Relaxed structures: HfZrO4

Films of HfZrO4 with (010) faces were cut to different thicknesses. Each has the bulk's composition, and bare surfaces. Indices refer to the conventional cell of the ordered crystal (Pc). The in-plane lattice was held at the bulk's, and all atoms relaxed.

The (010) surface of HfZrO4 (Pc), 5.3 Å film, relaxed in PBE (GPAW):
12
Lattice="5.1079 0.008 0 -0.0274 5.0794 0 0 0 18.0677" pbc="T T F"
O 2.62 2.566 6.76
O 0.254 5.057 6.76
Zr 3.991 3.816 7.545
Hf 1.451 1.272 7.795
O 2.93 0.069 8.535
O 5.079 2.483 8.535
O 0.376 0.065 9.533
O 2.525 2.479 9.533
Hf 4.005 1.276 10.272
Zr 1.437 3.812 10.523
O 0.066 2.562 11.308
O 2.808 5.061 11.308
